Crystal record: Ni2Ag5In3 (Pm)

Ni2Ag5In3 was modelled from Co2Ag5In3 (Pm; itself made from Ni2In3 by substitution) by replacing Co by Ni.

Structure relaxed by PBE in a DFT program. Relaxed separately: the machine-learned potential PET-OMat-S.

Computing times, on virtual CPUs of a shared Intel Xeon (Granite Rapids) server
Method | k-points | One run
PBE | 6×10×4 | 2.1 min on 4 CPUs
r2SCAN | 6×10×4 | 4.5 min on 1 CPU
PET-OMat-S | n/a | under 1 s on 1 CPU
One run is the wall time to compute the 10-atom cell from scratch, at fixed geometry with those k-points, plus any analysis of its bands, orbitals and charges, which differs between methods.

A machine-learned potential finds that this structure, once disturbed, distorts and gains at least 78 meV per atom. The density of states is a broadened average over interpolated bands, and can be 20% or more from the value at the Fermi level itself. In a related crystal, the density of states at E_F still moved on a denser k-mesh. The properties listed below are for a state with no moment on Ni.

Formation energy (eV/atom): PBE gives 0.112, PET-OMat-S gives 0.100
Volume per atom (Å³): PBE gives 18.81, PET-OMat-S gives 18.85
Bulk modulus (GPa): PET-OMat-S gives 66
Density of states at E_F (states/eV per atom): PBE gives 0.53

It has no band gap in PBE.

At 0 K, PET-OMat-S finds it unstable, with imaginary vibration in a supercell of 80 atoms (down to 48i cm⁻¹). In PBE it is unstable against its elements.

{"space_group": "Pm (No. 6)", "abc_angstrom": [6.708, 3.086, 9.241], "angles": [90, 100.51, 90], "sites": [["Ni", "1a", 0.1543, 0, 0.3092], ["Ni", "1b", 0.8642, 0.5, 0.201], ["Ag", "1b", 0.2008, 0.5, 0.8026], ["Ag", "1a", 0.8168, 0, 0.7058], ["Ag", "1a", 0.0084, 0, 0.0089], ["Ag", "1a", 0.6114, 0, 0.3408], ["Ag", "1b", 0.3497, 0.5, 0.1325], ["In", "1b", 0.6266, 0.5, 0.9327], ["In", "1a", 0.3956, 0, 0.5808], ["In", "1b", 0.9724, 0.5, 0.4856]]}